Crystal record: Ba3Hf3Al2P2 (P-4m2)

Ba3Hf3Al2P2 was derived from Ba3Hf3Al2N2 (P-4m2; itself made from La3AlN by substitution) by replacing N by P.

PBE: plane-wave DFT (VASP), gave the structure
SevenNet-l3i5: machine-learned potential, relaxed for itself
r2SCAN+rVV10: meta-GGA DFT (VASP), at the PBE geometry

Computing times, on virtual CPUs of a shared server
Method | k-points | One run
PBE (VASP) | 7×7×3 | 4 min on 2 CPUs
r2SCAN+rVV10 (VASP) | 7×7×3 | 31 min on 1 CPU
SevenNet-l3i5 | n/a | under 1 s on 1 CPU
One run is the wall time to compute the 10-atom cell from scratch, at fixed geometry with those k-points, plus any analysis of its bands, orbitals and charges, which differs between methods.

An atom moved by 1.1 Å as the cell relaxed, so its bonds may not be those that it was built with. The cell's proportions changed by 52% as it relaxed. A machine-learned potential finds that this structure, once disturbed, distorts and gains at least 340 meV per atom. The density of states is a broadened average over interpolated bands, and can be 20% or more from the value at the Fermi level itself. The formation energy's elemental references include orthorhombic P.

The crystal is tetragonal (P-4m2). Its primitive cell in POSCAR format:
Ba3Hf3Al2P2
1.0
4.7699 0 0
0 4.7699 0
0 0 15.4111
P Al Ba Hf
2 2 3 3
Direct
0.5 0.5 0.333
0.5 0.5 0.667
0 0 0
0 0 0.5
0 0.5 0.2101
0.5 0.5 0
0.5 0 0.7899
0.5 0 0.3721
0 0.5 0.6279
0.5 0.5 0.5

At 0 K, SevenNet-l3i5 finds it unstable, with imaginary vibration at the zone centre (down to 72i cm⁻¹).

Method | Formation energy (eV/atom) | Volume per atom (Å³) | Density of states at E_F (states/eV per atom)
PBE | −0.011 | 35.06 | 1.51
SevenNet-l3i5 | −0.028 | 36.84 | n/a
r2SCAN+rVV10 | n/a | n/a | 1.34

It has no band gap in PBE, and the states at the Fermi level are mainly Hf d.